Relaxed structures: Ta2Pd9Te

One point defect at a time was put into Ta2Pd9Te: Pd-on-Ta antisite; O interstitial. The perfect cell has 24 atoms. Its lattice was held, and the atoms relaxed.

A neutral Pd-on-Ta antisite in Ta2Pd9Te (P4/mmm), 24-atom cell, relaxed in r2SCAN:
{"group": "I4mm", "cell": {"a": 5.593, "c": 24.464}, "sites": [["Pd", "2a", 0, 0, 0.8301], ["Pd", "4b", 0, 0.5, 0.0044], ["Pd", "4b", 0, 0.5, 0.1708], ["Pd", "4b", 0, 0.5, 0.3289], ["Pd", "8c", 0.2472, 0.2472, 0.2486], ["Pd", "8c", 0.2488, 0.2488, 0.0933], ["Pd", "8c", 0.2495, 0.2495, 0.4084], ["Ta", "2a", 0, 0, 0.1718], ["Ta", "2a", 0, 0, 0.3353], ["Ta", "2a", 0, 0, 0.6666], ["Te", "2a", 0, 0, 0.0002], ["Te", "2a", 0, 0, 0.4865]]}

A neutral Pd-on-Ta antisite in Ta2Pd9Te (P4/mmm), 24-atom cell, relaxed in PBEsol:
{"group": "I4mm", "cell": {"a": 5.559, "c": 24.176}, "sites": [["Pd", "2a", 0, 0, 0.8306], ["Pd", "4b", 0, 0.5, 0.004], ["Pd", "4b", 0, 0.5, 0.1702], ["Pd", "4b", 0, 0.5, 0.3297], ["Pd", "8c", 0.2475, 0.2475, 0.2488], ["Pd", "8c", 0.249, 0.249, 0.092], ["Pd", "8c", 0.2496, 0.2496, 0.4096], ["Ta", "2a", 0, 0, 0.1711], ["Ta", "2a", 0, 0, 0.3348], ["Ta", "2a", 0, 0, 0.6668], ["Te", "2a", 0, 0, 0.4883], ["Te", "2a", 0, 0, 0.9995]]}

A neutral O interstitial in Ta2Pd9Te (P4/mmm), 24-atom cell, relaxed in r2SCAN:
25
Lattice="3.9552 3.9552 0 3.9552 -3.9552 0 0 3.9552 -12.2321" pbc="T T T"
Te 0.04 3.941 -12.204
Te 3.975 3.941 -12.204
Pd 5.963 2.055 -12.088
Pd 5.963 5.826 -12.088
Pd 3.985 1.963 -9.958
Pd 2.008 3.941 -10.005
Pd 3.985 5.918 -9.958
Pd 5.963 3.941 -9.926
Ta 3.998 -0.014 -8.153
Ta 3.972 3.941 -8.153
Pd 5.963 1.914 -8.095
Pd 2.008 2.012 -8.095
Pd 5.963 3.941 -6.357
Pd 2.008 3.941 -6.23
Pd 0.03 1.963 -6.127
Pd 3.985 1.963 -6.127
Pd 5.963 1.701 -4.205
Pd 2.008 2.225 -4.205
O 2.008 -0.014 -4.075
Ta 4.006 -0.014 -4.006
Ta 3.965 3.941 -4.006
Pd 3.985 -1.992 -2.254
Pd 3.985 1.963 -2.254
Pd 5.963 -0.014 -2.106
Pd 2.008 -0.014 -1.793

A neutral O interstitial in Ta2Pd9Te (P4/mmm), 24-atom cell, relaxed in PBEsol:
25
Lattice="3.9305 3.9305 0 3.9305 -3.9305 0 0 3.9305 -12.0879" pbc="T T T"
Te 0.038 3.916 -12.06
Te 3.952 3.916 -12.06
Pd 5.926 2.046 -11.954
Pd 5.926 5.786 -11.954
Pd 3.961 1.951 -9.864
Pd 1.995 3.916 -9.912
Pd 3.961 5.881 -9.864
Pd 5.926 3.916 -9.832
Ta 3.972 -0.014 -8.059
Ta 3.95 3.916 -8.059
Pd 5.926 1.906 -8.01
Pd 1.995 1.996 -8.01
Pd 5.926 3.916 -6.267
Pd 0.03 1.951 -6.057
Pd 3.961 1.951 -6.057
Pd 1.995 3.916 -6.143
Pd 5.926 1.71 -4.141
Pd 1.995 2.192 -4.141
O 1.995 -0.014 -4.016
Ta 3.988 -0.014 -3.961
Ta 3.933 3.916 -3.961
Pd 3.961 -1.98 -2.198
Pd 3.961 1.951 -2.198
Pd 5.926 -0.014 -2.069
Pd 1.995 -0.014 -1.766
